Relaxed structures: MnFePd2Ni4

The amount of Pt in MnFePd2Ni4 was varied, by putting it in place of one Pd atom (site 2 of 4) in cells of 32 and 16 atoms. In each cell the atoms and the lattice relaxed.

Pt substituting for Pd (site 2 of 4) in MnFePd2Ni4 (Pm), 12.5% Pt, spin-polarized, relaxed in PBEsol:
32
Lattice="0 -7.264 0 7.2612 0 0.0029 -3.6276 3.632 7.2527" pbc="T T T"
Pd 1.876 -5.451 0.03
Mn 0.03 -3.632 0.046
Pd 1.876 -1.813 0.03
Mn 0.024 0 0.042
Ni 0.044 -5.453 1.878
Ni 3.59 -5.451 1.917
Ni 1.857 -3.632 1.882
Pd 5.418 -3.632 1.896
Ni 0.044 -1.811 1.878
Ni 3.59 -1.813 1.917
Ni 1.855 0 1.884
Pt 5.42 0 1.9
Ni 1.798 -5.447 3.606
Mn 0.042 -3.632 3.629
Fe 3.564 -3.632 3.605
Ni 1.798 -1.817 3.606
Mn 0.044 0 3.636
Fe 3.56 0 3.606
Ni -1.781 -1.814 3.659
Ni -1.781 1.814 3.659
Ni -1.741 -3.632 5.369
Ni 1.75 -3.632 5.359
Ni -0.002 -1.817 5.373
Pd 3.637 -1.817 5.368
Ni -1.74 0 5.38
Ni 1.751 0 5.363
Ni -0.002 1.817 5.373
Pd 3.637 1.817 5.368
Fe -0.017 -3.632 7.196
Pd 1.748 -1.81 7.219
Fe -0.024 0 7.19
Pd 1.748 1.81 7.219

Pt substituting for Pd (site 2 of 4) in MnFePd2Ni4 (Pm), 25% Pt, spin-polarized, relaxed in PBEsol:
16
Lattice="0 -3.6383 0 -7.245 0 -0.0037 3.6189 0 -7.2658" pbc="T T T"
Pd -1.755 -1.819 -7.238
Mn -3.599 0 -7.229
Ni -3.583 -1.819 -5.39
Ni -1.774 0 -5.383
Pt 1.782 0 -5.366
Ni -0.043 -1.819 -5.349
Ni -1.833 -1.819 -3.657
Fe -0.074 0 -3.655
Ni -5.401 -1.819 -3.603
Mn -3.582 0 -3.629
Ni -3.628 -1.819 -1.886
Pd 0.004 -1.819 -1.892
Ni -5.363 0 -1.881
Ni -1.879 0 -1.899
Fe -3.646 0 -0.061
Pd -1.881 -1.819 -0.041
